Relaxed structures from a DFT study of O on C's site in SiC (F-43m)

They can include metastable forms and reference structures, such as a clean host or a free molecule. Learned potentials proposed many of the starting structures, and made any amorphous part.

A periodic cell (C35OSi36), relaxed in HSE06:
72
Lattice="0 -4.3567 8.7134 8.7134 0 4.3567 -4.3567 8.7134 0" pbc="T T T"
O 1.115 1.064 1.048
C -1.081 3.255 1.076
Si -2.173 4.347 2.184
Si 0.005 6.534 2.18
Si 2.26 -0.09 2.252
Si -0.076 2.27 2.263
C 1.085 -1.094 3.259
C -1.076 1.079 3.254
C 3.27 1.09 3.251
C 1.106 3.261 3.259
C -1.083 5.439 3.26
C 3.273 5.436 3.259
C 1.098 7.617 3.26
Si 4.36 -0.016 4.342
Si 2.19 2.181 4.349
Si 6.536 2.177 4.344
Si 0 4.35 4.348
Si 4.359 4.344 4.345
Si -2.164 6.535 4.346
Si 2.187 6.535 4.342
Si 0.006 -0.01 4.351
Si -2.175 2.184 4.35
C 3.274 -1.095 5.44
C 1.095 1.085 5.437
C 5.449 1.083 5.438
C -1.082 3.26 5.441
C 3.274 3.259 5.439
C -3.258 5.441 5.44
C 1.099 5.443 5.44
C 5.454 5.441 5.437
C 3.28 7.625 5.449
Si 0.004 -2.178 6.527
Si 4.366 -2.173 6.534
Si 2.191 -0.007 6.532
Si 6.54 -0.008 6.534
Si 0.006 2.177 6.536
Si 4.361 2.177 6.533
Si -2.169 4.343 6.53
Si 2.189 4.348 6.531
Si 4.362 6.528 6.535
C 1.087 -1.101 7.62
C 5.455 -1.097 7.618
C -1.083 1.082 7.618
C 3.272 1.082 7.618
C -3.253 3.259 7.619
C 1.097 3.262 7.616
C 5.45 3.259 7.618
C -1.089 5.434 7.625
C 3.275 5.441 7.616
Si 2.241 -2.117 8.634
Si 6.548 -2.18 8.703
Si 0.001 -0.006 8.699
Si 4.36 -0.01 8.696
Si -2.168 2.172 8.7
Si 2.184 2.175 8.703
Si 0.011 4.346 8.699
Si 4.361 4.35 8.702
C 5.457 -3.275 9.795
C 3.266 -1.11 9.797
C 7.632 -1.094 9.795
C 1.091 1.08 9.796
C 5.45 1.08 9.799
C -1.084 3.265 9.785
C 3.273 3.261 9.793
Si 4.37 -2.18 10.888
Si 2.19 -0.007 10.888
Si 6.544 -0.012 10.892
Si 4.356 2.174 10.884
Si 2.19 4.342 10.89
C 7.636 -3.267 11.982
C 5.452 -1.099 11.974
Si 4.299 4.275 12.988

A periodic cell (C35OSi36, charge +2), relaxed in DD-RSH-CAM:
72
Lattice="0 -4.3567 8.7134 8.7134 0 4.3567 -4.3567 8.7134 0" pbc="T T T"
O 1.104 1.081 1.081
C -1.077 3.253 1.082
Si 2.232 -0.05 2.229
Si -2.185 4.36 2.187
Si 0.003 6.536 2.184
Si -0.071 2.251 2.251
C 3.25 1.098 3.249
C 1.081 -1.07 3.25
C -1.077 1.083 3.254
C 1.096 3.256 3.256
C -1.09 5.449 3.265
C 3.268 5.444 3.267
C 1.089 7.628 3.267
Si 2.175 6.533 4.35
Si 0.003 0.004 4.371
Si 4.358 -0.003 4.358
Si -2.186 2.189 4.363
Si 2.176 2.177 4.371
Si 6.523 2.176 4.357
Si -0.008 4.365 4.364
Si 4.357 4.352 4.356
Si -2.174 6.536 4.359
C 3.265 -1.087 5.444
C 5.44 1.09 5.441
C -1.091 3.27 5.449
C 3.264 3.267 5.442
C 1.09 5.447 5.447
C 5.448 5.441 5.444
C -3.269 5.451 5.44
C 1.087 1.088 5.454
C 3.284 7.641 5.453
Si 0.004 -2.177 6.524
Si 4.361 -2.169 6.531
Si 2.186 0.006 6.535
Si 6.522 0.004 6.531
Si -0.001 2.182 6.542
Si 4.352 2.181 6.534
Si -2.181 4.363 6.523
Si 2.181 4.357 6.536
Si 4.36 6.524 6.534
C 1.082 -1.104 7.642
C 5.447 -1.088 7.623
C -1.089 1.088 7.628
C 3.266 1.089 7.626
C -3.26 3.281 7.637
C 1.088 3.271 7.625
C 5.445 3.265 7.622
C -1.101 5.44 7.638
C 3.269 5.449 7.621
Si 6.542 -2.176 8.712
Si 2.235 -2.124 8.658
Si 0.002 0.013 8.718
Si 4.359 0.006 8.706
Si -2.179 2.166 8.715
Si 2.18 2.184 8.712
Si 0.015 4.359 8.716
Si 4.356 4.358 8.709
C 5.454 -3.265 9.804
C 3.252 -1.105 9.81
C 7.629 -1.088 9.803
C 1.085 1.096 9.802
C 5.448 1.085 9.804
C -1.106 3.284 9.795
C 3.271 3.27 9.803
Si 4.371 -2.18 10.889
Si 2.176 0.014 10.888
Si 6.538 -0.001 10.894
Si 4.35 2.175 10.884
Si 2.179 4.351 10.886
C 7.642 -3.26 11.997
C 5.447 -1.092 11.979
Si 4.301 4.298 13.01

A periodic cell (C35OSi36, charge +1, net moment 1 μB), relaxed in DD-RSH-CAM:
72
Lattice="0 -4.3567 8.7134 8.7134 0 4.3567 -4.3567 8.7134 0" pbc="T T T"
O 1.1 1.084 1.083
C -1.08 3.255 1.082
Si 2.241 -0.064 2.243
Si -2.181 4.356 2.187
Si 2.178 4.366 2.183
Si 0.002 6.541 2.186
Si -0.067 2.253 2.251
C 1.081 -1.08 3.257
C -1.08 1.083 3.255
C 3.255 1.098 3.257
C 1.096 3.26 3.26
C -1.089 5.446 3.263
C 3.268 5.446 3.268
C 1.09 7.629 3.268
Si 2.176 6.538 4.35
Si 0 -0.002 4.361
Si 4.354 -0.006 4.356
Si -2.184 2.189 4.357
Si 2.178 2.184 4.365
Si 6.527 2.18 4.354
Si -0.007 4.361 4.358
Si 4.354 4.352 4.354
Si -2.171 6.537 4.354
C 3.263 -1.089 5.447
C 1.085 1.088 5.447
C 5.44 1.091 5.443
C -1.09 3.266 5.446
C 3.265 3.267 5.445
C -3.267 5.449 5.443
C 1.091 5.447 5.447
C 5.45 5.445 5.441
C 3.279 7.636 5.453
Si 0.002 -2.174 6.529
Si 4.359 -2.167 6.536
Si 2.184 0.004 6.538
Si 6.526 0 6.535
Si 0 2.184 6.542
Si 4.35 2.181 6.539
Si -2.176 4.357 6.529
Si 2.181 4.356 6.539
Si 4.358 6.529 6.535
C 1.081 -1.099 7.635
C 5.447 -1.089 7.625
C -1.088 1.089 7.625
C 3.263 1.09 7.628
C -3.257 3.276 7.63
C 1.087 3.271 7.626
C 5.445 3.265 7.621
C -1.1 5.442 7.636
C 3.27 5.45 7.621
Si 6.541 -2.175 8.709
Si 2.236 -2.115 8.652
Si -0.001 0.007 8.712
Si 4.355 0.002 8.706
Si -2.175 2.175 8.709
Si 2.178 2.187 8.713
Si 0.01 4.359 8.712
Si 4.356 4.357 8.707
C 5.451 -3.263 9.806
C 3.254 -1.1 9.809
C 7.626 -1.089 9.802
C 1.085 1.092 9.802
C 5.446 1.086 9.805
C -1.097 3.28 9.794
C 3.27 3.271 9.803
Si 4.364 -2.174 10.895
Si 6.538 -0.004 10.897
Si 4.351 2.18 10.888
Si 2.181 4.351 10.892
C 7.637 -3.259 11.992
C 5.447 -1.092 11.981
Si 4.297 4.29 13.001

A periodic cell (C35OSi36), relaxed in DD-RSH-CAM:
72
Lattice="0 -4.3567 8.7134 8.7134 0 4.3567 -4.3567 8.7134 0" pbc="T T T"
O 1.115 1.064 1.047
C -1.08 3.253 1.075
Si 2.255 -0.085 2.247
Si -2.173 4.346 2.184
Si 0.004 6.536 2.18
Si -0.072 2.265 2.259
C 3.269 1.091 3.25
C 1.085 -1.092 3.257
C -1.076 1.078 3.253
C 1.107 3.26 3.258
C -1.083 5.439 3.259
C 3.273 5.436 3.259
C 1.097 7.618 3.26
Si 4.359 -0.016 4.341
Si -2.175 2.184 4.35
Si 2.189 2.18 4.349
Si 6.536 2.176 4.345
Si 0 4.349 4.347
Si 4.359 4.343 4.345
Si -2.164 6.535 4.345
Si 2.188 6.536 4.342
Si 0.006 -0.01 4.351
C 3.274 -1.096 5.44
C 1.095 1.085 5.438
C 5.448 1.083 5.438
C -1.082 3.26 5.441
C 3.273 3.259 5.438
C -3.258 5.441 5.439
C 1.099 5.443 5.44
C 5.454 5.44 5.436
C 3.282 7.626 5.449
Si 0.005 -2.178 6.527
Si 4.365 -2.173 6.534
Si 2.191 -0.008 6.533
Si 6.539 -0.008 6.534
Si 0.006 2.178 6.537
Si 4.36 2.176 6.533
Si -2.169 4.344 6.53
Si 2.189 4.348 6.531
Si 4.363 6.529 6.534
C 1.087 -1.103 7.622
C 5.455 -1.097 7.618
C -1.083 1.082 7.619
C 3.272 1.081 7.618
C -3.253 3.261 7.62
C 1.097 3.262 7.617
C 5.45 3.259 7.617
C -1.09 5.434 7.626
C 3.275 5.441 7.615
Si 2.237 -2.123 8.639
Si 6.548 -2.18 8.702
Si 0.002 -0.006 8.7
Si 4.359 -0.011 8.696
Si -2.169 2.173 8.7
Si 2.185 2.175 8.703
Si 0.012 4.346 8.7
Si 4.362 4.35 8.701
C 5.458 -3.275 9.795
C 3.265 -1.111 9.797
C 7.632 -1.094 9.796
C 1.091 1.081 9.796
C 5.45 1.08 9.799
C -1.085 3.267 9.785
C 3.274 3.261 9.793
Si 4.37 -2.18 10.888
Si 2.189 -0.006 10.888
Si 6.545 -0.012 10.893
Si 4.357 2.175 10.885
Si 2.192 4.342 10.891
C 7.638 -3.267 11.983
C 5.452 -1.099 11.974
Si 4.304 4.281 12.993
